Relaxed structures: YCoFeGe2

Superlattices of YCoFeGe2 and YCoFeSi2 were built with (100) interfaces. Each has n planes of Ge and then n of Si, and n was varied. Each stands free: its atoms and lattice relaxed, so the two kinds of layer share one in-plane lattice. The two pure crystals are given unstrained, in the same structure.

YCoFeGe2 (I-4m2), relaxed in LAK (VASP):
{"group": "I-4m2", "cell": {"a": 4.035, "c": 9.953}, "sites": [["Co", "2c", 0, 0.5, 0.25], ["Fe", "2d", 0, 0.5, 0.75], ["Ge", "4e", 0, 0, 0.3678], ["Y", "2a", 0, 0, 0]]}

YCoFeSiGe (P-4m2), 1 + 1 superlattice, relaxed in PBEsol (GPAW):
{"group": "P-4m2", "cell": {"a": 3.919, "c": 9.712}, "sites": [["Co", "2g", 0, 0.5, 0.743], ["Fe", "2g", 0, 0.5, 0.2566], ["Ge", "2f", 0.5, 0.5, 0.1323], ["Si", "2e", 0, 0, 0.3712], ["Y", "1a", 0, 0, 0], ["Y", "1c", 0.5, 0.5, 0.5]]}

YCoFeSiGe (P-4m2), 1 + 1 superlattice, relaxed in LAK (VASP):
{"group": "P-4m2", "cell": {"a": 3.985, "c": 9.778}, "sites": [["Co", "2g", 0, 0.5, 0.7422], ["Fe", "2g", 0, 0.5, 0.2576], ["Ge", "2f", 0.5, 0.5, 0.1345], ["Si", "2e", 0, 0, 0.3703], ["Y", "1a", 0, 0, 0], ["Y", "1c", 0.5, 0.5, 0.5]]}

YCoFeSiGe (Pmn21), 2 + 2 superlattice, relaxed in PBEsol (GPAW):
{"group": "Pmn2_1", "cell": {"a": 3.92, "b": 7.851, "c": 9.697}, "sites": [["Co", "2a", 0, 0.379, 0.7538], ["Co", "2a", 0, 0.8702, 0.7456], ["Fe", "2a", 0, 0.3786, 0.2463], ["Fe", "2a", 0, 0.8706, 0.2543], ["Ge", "2a", 0, 0.127, 0.3689], ["Ge", "2a", 0, 0.127, 0.6311], ["Si", "2a", 0, 0.6223, 0.6303], ["Si", "2a", 0, 0.6223, 0.3696], ["Y", "2a", 0, 0.1294, 0.9999], ["Y", "2a", 0, 0.6212, 0.0002]]}

YCoFeSi2 (I-4m2), relaxed in PBEsol (GPAW):
{"group": "I-4m2", "cell": {"a": 3.887, "c": 9.535}, "sites": [["Co", "2c", 0, 0.5, 0.25], ["Fe", "2d", 0, 0.5, 0.75], ["Si", "4e", 0, 0, 0.3689], ["Y", "2a", 0, 0, 0]]}

YCoFeSi2 (I-4m2), relaxed in LAK (VASP):
{"group": "I-4m2", "cell": {"a": 3.941, "c": 9.584}, "sites": [["Co", "2c", 0, 0.5, 0.25], ["Fe", "2d", 0, 0.5, 0.75], ["Si", "4e", 0, 0, 0.3676], ["Y", "2a", 0, 0, 0]]}
